Relaxed structures: HfZrTi2O8

In HfZrTi2O8, one Ti atom in 4 (site 2 of 2) was replaced by Nb or Ta. All runs used one cell of 24 atoms, in which the atoms and the lattice relaxed.

HfZrTi2O8 (P2), relaxed in r2SCAN (VASP):
{"group": "P2", "cell": {"a": 4.779, "b": 5.636, "c": 5.037, "beta": 90.27}, "sites": [["Hf", "1b", 0, 0.319, 0.5], ["O", "2e", 0.2081, 0.6099, 0.6835], ["O", "2e", 0.2437, 0.3872, 0.1669], ["O", "2e", 0.2576, 0.8883, 0.1612], ["O", "2e", 0.2873, 0.1125, 0.682], ["Ti", "1a", 0, 0.6843, 0], ["Ti", "1c", 0.5, 0.1854, 0], ["Zr", "1d", 0.5, 0.8155, 0.5]]}

Nb substituting for Ti (site 2 of 2) in HfZrTi2O8 (P2), 1 in 4, spin-polarized, relaxed in r2SCAN (VASP):
24
Lattice="-4.7729 0 5.0599 4.8029 0 5.0876 4.7879 5.6649 0.0138" pbc="T T T"
O 1.156 0.632 0.816
O 3.767 5.044 1.624
Zr 0.007 0.997 2.537
Hf 2.4 3.864 2.486
O 1.048 5.013 3.44
O 1.368 2.235 3.455
O 5.823 5.044 3.478
O 3.562 3.46 4.211
O -1.142 0.632 4.257
O 3.671 0.579 4.268
Ti 0.021 4.657 5.049
Ti -2.379 1.799 5.067
Nb 2.409 1.886 5.081
Ti 4.797 4.657 5.112
O 1.147 0.579 5.893
O 6.04 3.458 5.922
O 1.256 3.46 5.951
O -1.384 2.191 6.687
O 3.45 2.235 6.706
O 3.77 5.013 6.721
Zr 0.022 1.032 7.611
Hf 2.418 3.864 7.676
O 1.429 2.191 8.534
O 3.581 3.458 9.327

Nb substituting for Ti (site 2 of 2) in HfZrTi2O8 (P2), 1 in 4, spin-polarized, relaxed in PBEsol (VASP):
24
Lattice="-4.7635 0 5.034 4.7969 0 5.0649 4.7802 5.6378 0.0154" pbc="T T T"
O 1.154 0.61 0.813
O 3.385 2.185 1.624
O 3.762 5.022 1.611
Zr 0.008 0.993 2.525
Hf 2.387 3.849 2.467
O 1.362 2.23 3.441
O 1.041 5.002 3.427
O 5.815 5.022 3.47
O -1.138 0.61 4.236
O 3.647 0.587 4.249
O 3.548 3.428 4.194
Ti -2.373 1.794 5.042
Ti 0.039 4.634 5.035
Nb 2.407 1.869 5.057
Ti 4.775 4.634 5.08
O 1.167 0.587 5.866
O 1.265 3.428 5.92
O 6.025 3.436 5.89
O 3.451 2.23 6.673
O 3.773 5.002 6.688
Zr 0.025 1.036 7.574
Hf 2.427 3.849 7.648
O 1.428 2.185 8.49
O 3.586 3.436 9.289

Ta substituting for Ti (site 2 of 2) in HfZrTi2O8 (P2), 1 in 4, spin-polarized, relaxed in r2SCAN (VASP):
24
Lattice="-4.7616 0 5.0598 4.8236 0 5.1178 4.7926 5.6515 0.029" pbc="T T T"
O 1.163 0.604 0.828
O 3.772 5.022 1.638
Zr 0.016 0.986 2.544
Hf 2.382 3.852 2.478
O 1.376 2.214 3.476
O 1.045 5.013 3.452
O 5.844 5.022 3.509
O 3.535 3.415 4.231
O -1.132 0.604 4.261
O 3.646 0.615 4.28
Ti -2.365 1.841 5.074
Ta 2.427 1.894 5.103
Ti 0.072 4.676 5.087
Ti 4.783 4.676 5.119
O 1.209 0.615 5.927
O 1.319 3.415 5.976
O 6.069 3.429 5.958
O -1.358 2.187 6.711
O 3.479 2.214 6.73
O 3.809 5.013 6.754
Zr 0.047 1.046 7.633
Hf 2.473 3.852 7.729
O 1.451 2.187 8.556
O 3.609 3.429 9.366

Ta substituting for Ti (site 2 of 2) in HfZrTi2O8 (P2), 1 in 4, spin-polarized, relaxed in PBEsol (VASP):
24
Lattice="-4.7608 0 5.0464 4.8004 0 5.083 4.7806 5.6344 0.0183" pbc="T T T"
O 1.146 0.592 0.816
O 3.386 2.182 1.647
O 3.756 5.009 1.618
Zr 0.01 0.975 2.532
Hf 2.365 3.843 2.454
O 1.033 4.998 3.438
O 1.362 2.215 3.453
O 5.825 5.009 3.484
O -1.127 0.592 4.248
O 3.523 3.412 4.209
O 3.629 0.605 4.251
Ti -2.371 1.838 5.056
Ta 2.41 1.883 5.074
Ti 0.07 4.66 5.07
Ti 4.75 4.66 5.077
O 1.191 0.605 5.896
O 1.297 3.412 5.939
O 6.028 3.423 5.9
O 3.458 2.215 6.695
O 3.787 4.998 6.709
Zr 0.03 1.039 7.597
Hf 2.456 3.843 7.694
O 1.434 2.182 8.501
O 3.593 3.423 9.331
